Relaxed structures: InGaSb2

In InGaSb2, every Sb atom was replaced by P or As. Each began in the structure of InGaSb2, and the atoms and the lattice relaxed within its symmetry.

InGaAs2 (P-4m2), held on the lattice of InGaSb2, relaxed in PBEsol (VASP):
{"group": "P-4m2", "cell": {"a": 4.463, "c": 6.334}, "sites": [["As", "2g", 0, 0.5, 0.2336], ["Ga", "1a", 0, 0, 0], ["In", "1c", 0.5, 0.5, 0.5]]}
